Crystal record: InAl4As4Sb (I-4m2)

InAl4As4Sb was built from GaAl4As4Sb (I-4m2; itself made from AlAs by substitution) by replacing Ga by In.

Structure relaxed by r2SCAN in the program VASP. Also run on that structure: the hybrid HSE06 (VASP). Relaxed separately: PBEsol (VASP).

Computing times, on virtual CPUs of a shared AMD EPYC server
Method | k-points | One run
r2SCAN (VASP) | 7×7×7 | 4.2 min on 2 CPUs
PBEsol (VASP) | 7×7×7 | 6.4 min on 1 CPU
SCAN (VASP) | 7×7×7 | 4 min on 6 CPUs
Hartree-Fock (VASP) | 4×4×4 | 13 min on 16 CPUs
HSE06 (VASP) | 4×4×4 | 8.2 min on 16 CPUs
One run is the wall time to compute the 10-atom cell from scratch, at fixed geometry with those k-points, plus any analysis of its bands, orbitals and charges, which differs between methods.

Spin-orbit coupling is left out of the properties listed below, though the crystal holds Sb.

The crystal is tetragonal (I-4m2). Its primitive cell in JSON:
{"lattice_angstrom": [[0.0, -4.1441, 0.0], [-4.1441, 0.0, 0.0], [2.072, -2.072, -14.6576]], "species": ["Al", "Al", "Al", "Al", "In", "As", "As", "As", "As", "Sb"], "fractional": [[0.6949, 0.3051, 0.6102], [0.1008, 0.8992, 0.7984], [0.8992, 0.1008, 0.2016], [0.3051, 0.6949, 0.3898], [0.5, 0.5, 0.0], [0.1478, 0.3522, 0.7045], [0.5548, 0.9452, 0.8905], [0.9452, 0.5548, 0.1095], [0.3522, 0.1478, 0.2955], [0.75, 0.75, 0.5]]}

At 0 K, PBEsol finds no imaginary vibration at the zone centre.

Property | r2SCAN | HSE06 | PBEsol
Band gap (eV) | 1.33 | 1.62 | 0.84
Formation energy (eV/atom) | −0.484 | n/a | −0.301
Volume per atom (Å³) | 25.17 | n/a | 25.12
Bulk modulus (GPa) | 68 | n/a | 64

In r2SCAN the gap is direct; the valence edge is mainly As p and Sb p. Hartree-Fock typically makes a semiconductor's gap 5.9 eV too wide. Hartree-Fock in the program VASP disagrees on the band gap, giving 7.02 eV. The tight-binding model GFN1-xTB disagrees on the volume per atom, giving 23.19 Å³.